Ag3In2I5 (C2/m)

This crystal was built from Tl3In2I5 (C2/m) by replacing Tl by Ag.

Structure relaxed by HSE06 in a DFT program. Relaxed separately: r2SCAN, the machine-learned potential PET-MAD-S 1.6 and PBEsol.

Computing times, on virtual CPUs of a shared AMD EPYC server
Method | k-points | One run
HSE06 | 6×6×6 | 50 s on 16 CPUs
PBEsol | 6×6×6 | 2.1 min on 1 CPU
r2SCAN | 6×6×6 | 75 s on 2 CPUs
HSEsol | 3×3×3 | 71 s on 2 CPUs
PET-MAD-S 1.6 | n/a | under 1 s on 1 CPU
One run is the wall time to compute the 10-atom cell from scratch, at fixed geometry with those k-points, plus any analysis of its bands, orbitals and charges, which differs between methods.

A machine-learned potential finds that this structure, once disturbed, distorts and gains at least 32 meV per atom. Spin-orbit coupling is left out of the properties listed below, though the crystal holds I. The formation energy's elemental references include the I2 molecule.

data_Ag3In2I5
_symmetry_space_group_name_H-M 'C2/m'
_symmetry_Int_Tables_number 12
_cell_length_a 14.999
_cell_length_b 4.455
_cell_length_c 12.09
_cell_angle_alpha 90
_cell_angle_beta 122.11
_cell_angle_gamma 90
loop_
_atom_site_label
_atom_site_fract_x
_atom_site_fract_y
_atom_site_fract_z
In1 0.3828 0 0.5969
I1 0 0 0.5
I2 0.1918 0 0.235
I3 0.4016 0 0.1185
Ag1 0 0 0
Ag2 0.8043 0 0.1835

In has 6 I at 3.24 to 3.75 Å; Ag has 6 I at 2.77 to 3.38 Å.

Property | HSE06 | r2SCAN | PET-MAD-S 1.6 | PBEsol
Band gap (eV) | 2.00 | 1.57 | n/a | 0.89
Formation energy (eV/atom) | −0.459 | −0.478 | −0.469 | −0.398
Volume per atom (Å³) | 34.22 | 33.36 | 33.36 | 30.69
Bulk modulus (GPa) | n/a | n/a | 21 | 29
Harmonic-mean electron mass (m_e) | n/a | 0.452 | n/a | n/a
Harmonic-mean hole mass (m_e) | n/a | n/a | n/a | 0.59
Shear modulus (GPa) | n/a | n/a | 6 | 9
Debye temperature from elasticity (K) | n/a | n/a | 106 | 125

In HSE06 the gap is indirect.

At 0 K, PBEsol finds a vibration that is very soft or unstable.